Relaxed structures: RuPd2NiGe2

In RuPd2NiGe2, one Ru atom in 4 was replaced by Mn or Fe. All runs used one cell of 24 atoms, in which the atoms and the lattice relaxed.

RuPd2NiGe2 (P-4m2), relaxed in PBE (VASP):
{"group": "P-4m2", "cell": {"a": 3.695, "c": 6.489}, "sites": [["Ge", "2g", 0, 0.5, 0.752], ["Ni", "1b", 0.5, 0.5, 0], ["Pd", "2g", 0, 0.5, 0.3711], ["Ru", "1a", 0, 0, 0]]}

Mn substituting for Ru in RuPd2NiGe2 (P-4m2), 1 in 4, spin-polarized, relaxed in PBE (VASP):
{"group": "I-4m2", "cell": {"a": 7.382, "c": 12.974}, "sites": [["Ge", "8i", 0, 0.2522, 0.3767], ["Ge", "8i", 0, 0.2609, 0.8725], ["Mn", "2a", 0, 0, 0], ["Ni", "8g", 0.2404, 0.2404, 0], ["Pd", "8i", 0, 0.2414, 0.183], ["Pd", "8i", 0, 0.2435, 0.6838], ["Ru", "2b", 0, 0, 0.5], ["Ru", "4f", 0, 0.5, 0.0009]]}

Fe substituting for Ru in RuPd2NiGe2 (P-4m2), 1 in 4, spin-polarized, relaxed in PBE (VASP):
{"group": "I-4m2", "cell": {"a": 7.36, "c": 12.958}, "sites": [["Fe", "2a", 0, 0, 0], ["Ge", "8i", 0, 0.2514, 0.3765], ["Ge", "8i", 0, 0.2517, 0.8748], ["Ni", "8g", 0.2424, 0.2424, 0], ["Pd", "8i", 0, 0.2448, 0.1837], ["Pd", "8i", 0, 0.248, 0.6849], ["Ru", "2b", 0, 0, 0.5], ["Ru", "4f", 0, 0.5, 0.5003]]}
